Relaxed structures: RbLaNiO3

In RbLaNiO3 at 2 GPa, every Ni atom was replaced by Mg or Zn. Each began in the structure of RbLaNiO3, and the atoms and the lattice relaxed at 2 GPa within its symmetry.

RbLaMgO3 (Imm2), at 2 GPa, relaxed in PBEsol (Quantum ESPRESSO):
{"group": "Imm2", "cell": {"a": 3.562, "b": 4.062, "c": 12.817}, "sites": [["La", "2b", 0, 0.5, 0.3431], ["Mg", "2b", 0, 0.5, 0.0101], ["O", "2a", 0, 0, 0.9811], ["O", "2b", 0, 0.5, 0.1683], ["O", "2b", 0, 0.5, 0.8512], ["Rb", "2b", 0, 0.5, 0.6462]]}

RbLaZnO3 (Imm2), at 2 GPa, relaxed in PBEsol (Quantum ESPRESSO):
{"group": "Imm2", "cell": {"a": 3.524, "b": 4.213, "c": 12.478}, "sites": [["La", "2b", 0, 0.5, 0.3475], ["O", "2a", 0, 0, 0.9771], ["O", "2b", 0, 0.5, 0.1647], ["O", "2b", 0, 0.5, 0.8542], ["Rb", "2b", 0, 0.5, 0.6452], ["Zn", "2b", 0, 0.5, 0.0112]]}
